Ga3B2SbN3As3 (P31m)

Ga3B2SbN3As3 was derived from GaAlNAs (P3m1; itself made from GaN by substitution) by replacing 33.3% of the Al by Sb in an ordered pattern, then replacing Al by B.

How was it computed?
We optimised the atoms and lattice with plane-wave r2SCAN in VASP, keeping the symmetry. For comparison we relaxed it with the machine-learned potential MACE-MPA-0.

Computing times, on virtual CPUs of a shared Intel Xeon server
Method | k-points | One run
r2SCAN (VASP) | 5×6×6 | 3.2 min on 2 CPUs
LAK (VASP) | 5×6×6 | 5.1 min on 2 CPUs
MACE-MPA-0 | n/a | under 1 s on 1 CPU
One run is the wall time to compute the 12-atom cell from scratch, at fixed geometry with those k-points, plus any analysis of its bands, orbitals and charges, which differs between methods.

A machine-learned potential finds that this structure, once disturbed, distorts and gains at least 77 meV per atom. The density of states is a broadened average over interpolated bands, and can be 20% or more from the value at the Fermi level itself.

Where are the atoms?
The crystal is trigonal, P31m (No. 157), with a = 6.074 Å, c = 5.601 Å. Its sites are N 1a (0, 0, 0.397), 2b (1/3, 2/3, 0.342); Sb 1a (0, 0, 0.992); B 2b (1/3, 2/3, 0.070); Ga 3c (0, 0.3425, 0.455); As 3c (0, 0.4305, 0.892).

What does the calculation predict?
Formation energy (eV/atom): r2SCAN gives 0.012, MACE-MPA-0 gives −0.014
Volume per atom (Å³): r2SCAN gives 14.91, MACE-MPA-0 gives 15.38
Bulk modulus (GPa): MACE-MPA-0 gives 71
Density of states within 0.4 eV of E_F (states/eV per atom): r2SCAN gives 0.20

It has no band gap in r2SCAN.

What is known of its stability?
At 0 K, MACE-MPA-0 finds no imaginary vibration at the zone centre.